Relaxed structures: Ta4Cr

Films of Ta4Cr with (100) faces were cut to different thicknesses. Each has the bulk's composition, and bare surfaces. Indices refer to the conventional cell of the ordered crystal (I4/m). On the cubic axes of the simpler crystal in which Cr and Ta aren't told apart, (100) is of the type {210}. The in-plane lattice was held at the bulk's, and all atoms relaxed.

Ta4Cr (I4/m), relaxed in r2SCAN:
{"group": "I4/m", "cell": {"a": 7.279, "c": 3.169}, "sites": [["Cr", "2a", 0, 0, 0], ["Ta", "8h", 0.0895, 0.7151, 0.5]]}

Ta4Cr (I4/m), relaxed in r2SCAN+rVV10:
{"group": "I4/m", "cell": {"a": 7.257, "c": 3.16}, "sites": [["Cr", "2a", 0, 0, 0], ["Ta", "8h", 0.0896, 0.7149, 0.5]]}

The (100) surface of Ta4Cr (I4/m), 3.6 Å film, spin-polarized, relaxed in r2SCAN:
5
Lattice="7.2793 0 0 0 3.1689 0 0 0 16.0792" pbc="T T F"
Ta 0.99 1.584 6.908
Ta 6.042 0 7.094
Cr 3.64 1.584 8.04
Ta 1.237 0 8.986
Ta 6.29 1.584 9.171

The (100) surface of Ta4Cr (I4/m), 3.6 Å film, spin-polarized, relaxed in PBEsol:
5
Lattice="7.214 0 0 0 3.1556 0 0 0 16.0792" pbc="T T F"
Ta 0.987 1.578 6.908
Ta 5.939 0 7.115
Cr 3.607 1.578 8.04
Ta 1.275 0 8.964
Ta 6.227 1.578 9.172

The (100) surface of Ta4Cr (I4/m), 3.6 Å film, spin-polarized, relaxed in r2SCAN+rVV10:
5
Lattice="7.2574 0 0 0 3.16 0 0 0 16.0792" pbc="T T F"
Ta 0.994 1.58 6.909
Ta 6.02 0 7.089
Cr 3.629 1.58 8.04
Ta 1.237 0 8.99
Ta 6.263 1.58 9.17

The (100) surface of Ta4Cr (I4/m), 7.2 Å film, relaxed in r2SCAN:
10
Lattice="7.2793 0 0 0 3.1689 0 0 0 19.6862" pbc="T T F"
Ta 0.541 1.584 6.703
Ta 5.635 0 7.373
Cr 3.733 1.584 8.179
Ta 1.564 0 8.651
Ta 6.611 1.584 9.549
Ta 4.308 0 10.137
Ta 2.076 1.584 11.036
Cr 7.186 0 11.507
Ta 5.284 1.584 12.314
Ta 3.099 0 12.983

The (100) surface of Ta4Cr (I4/m), 7.2 Å film, relaxed in PBEsol:
10
Lattice="7.214 0 0 0 3.1556 0 0 0 19.6862" pbc="T T F"
Ta 0.559 1.578 6.725
Ta 5.592 0 7.377
Cr 3.705 1.578 8.193
Ta 1.538 0 8.668
Ta 6.542 1.578 9.539
Ta 4.279 0 10.147
Ta 2.069 1.578 11.018
Cr 7.116 0 11.493
Ta 5.229 1.578 12.309
Ta 3.048 0 12.962

The (100) surface of Ta4Cr (I4/m), 7.2 Å film, relaxed in r2SCAN+rVV10:
10
Lattice="7.2574 0 0 0 3.16 0 0 0 19.6862" pbc="T T F"
Ta 0.546 1.58 6.706
Ta 5.616 0 7.373
Cr 3.718 1.58 8.181
Ta 1.559 0 8.655
Ta 6.59 1.58 9.547
Ta 4.296 0 10.14
Ta 2.07 1.58 11.031
Cr 7.168 0 11.505
Ta 5.271 1.58 12.313
Ta 3.083 0 12.981

The (100) surface of Ta4Cr (I4/m), 10.8 Å film, relaxed in r2SCAN:
15
Lattice="7.2793 0 0 0 3.1689 0 0 0 23.2932" pbc="T T F"
Ta 0.481 1.584 6.688
Ta 5.638 0 7.392
Cr 3.729 1.584 8.221
Ta 1.556 0 8.616
Ta 6.627 1.584 9.569
Ta 4.312 0 10.128
Ta 2.048 1.584 10.971
Cr 0 0 11.647
Ta 5.231 1.584 12.323
Ta 2.967 0 13.165
Ta 0.652 1.584 13.724
Ta 5.724 0 14.678
Cr 3.55 1.584 15.072
Ta 1.641 0 15.901
Ta 6.798 1.584 16.605

The (100) surface of Ta4Cr (I4/m), 10.8 Å film, relaxed in PBEsol:
15
Lattice="7.214 0 0 0 3.1556 0 0 0 23.2932" pbc="T T F"
Ta 0.514 1.578 6.725
Ta 5.607 0 7.413
Cr 3.716 1.578 8.252
Ta 1.537 0 8.652
Ta 6.567 1.578 9.577
Ta 4.292 0 10.151
Ta 2.047 1.578 10.97
Cr 0 0 11.647
Ta 5.167 1.578 12.323
Ta 2.922 0 13.142
Ta 0.647 1.578 13.716
Ta 5.677 0 14.641
Cr 3.498 1.578 15.042
Ta 1.607 0 15.88
Ta 6.701 1.578 16.569

The (100) surface of Ta4Cr (I4/m), 10.8 Å film, relaxed in r2SCAN+rVV10:
15
Lattice="7.2574 0 0 0 3.16 0 0 0 23.2932" pbc="T T F"
Ta 0.489 1.58 6.696
Ta 5.62 0 7.396
Cr 3.716 1.58 8.224
Ta 1.552 0 8.626
Ta 6.607 1.58 9.573
Ta 4.302 0 10.133
Ta 2.045 1.58 10.973
Cr 0 0 11.647
Ta 5.212 1.58 12.32
Ta 2.955 0 13.16
Ta 0.65 1.58 13.721
Ta 5.705 0 14.667
Cr 3.541 1.58 15.069
Ta 1.638 0 15.897
Ta 6.768 1.58 16.597
